Computed properties of Pt3S3Te2Se (Cm)

This crystal was built from PtSSe (Cm; itself made from PtS2 by substitution) by replacing 66.7% of the Se by Te in an ordered pattern.

How was it computed?
The DFT code relaxed the cell in r2SCAN+D3(BJ), with the DFT code's soft PAW datasets, plane waves to 500 eV, Gaussian smearing of 0.1 eV. A copy was also relaxed with the hybrid HSE06+D3(BJ) and rVV10.

Computing times, on virtual CPUs of a shared Intel Xeon server
Method | k-points | One run
r2SCAN+D3(BJ) | 9×9×4 | 2.6 min on 2 CPUs
rVV10 | 9×9×4 | 4.3 min on 1 CPU
HSE06+D3(BJ) | 9×9×4 | 2.1 min on 8 CPUs
One run is the wall time to compute the 9-atom cell from scratch, at fixed geometry with those k-points, plus any analysis of its bands, orbitals and charges, which differs between methods.

The formation energy's elemental references include the S8 molecule. HSE06+D3(BJ): In tests on layered crystals, this functional made a layer's own lattice about 1% too small, and put the layers about 3% too close. HSE06+D3(BJ) tends to make a metal's bands too wide and its moments too large, so a GGA is often nearer to measurement. The density of states is a broadened average over interpolated bands, and can be 20% or more from the value at the Fermi level itself.

Where are the atoms?
The crystal is monoclinic (Cm). Its primitive cell in POSCAR format:
Pt3S3Te2Se
1.0
6.2078 -1.8673 0.2008
6.2078 1.8673 0.2008
-1.6521 0 8.2827
S Te Se Pt
3 2 1 3
Direct
0.6992 0.6992 0.6178
0.9481 0.9481 0.722
0.0451 0.0451 0.2911
0.3257 0.3257 0.3651
0.641 0.641 0.0077
0.3493 0.3493 0.9904
0.9916 0.9916 0.0045
0.3242 0.3242 0.6769
0.6758 0.6758 0.3246

What does the calculation predict?
Property | r2SCAN+D3(BJ) | HSE06+D3(BJ) | rVV10
Formation energy (eV/atom) | −0.435 | −0.464 | −0.368
Volume per atom (Å³) | 21.47 | 19.91 | 22.60
Bulk modulus (GPa) | 50 | n/a | 50
Density of states within 0.4 eV of E_F (states/eV per atom) | 0.18 | 0.14 | 0.25
Shear modulus (GPa) | 34 | n/a | 29

It has no band gap in r2SCAN+D3(BJ). It has none in HSE06+D3(BJ) either.

What is known of its stability?
At 0 K, rVV10 finds no imaginary vibration at the zone centre. Its r2SCAN+D3(BJ) energy of mixing from PtSSe and PtSTe in the Cm structure is −7 meV/atom.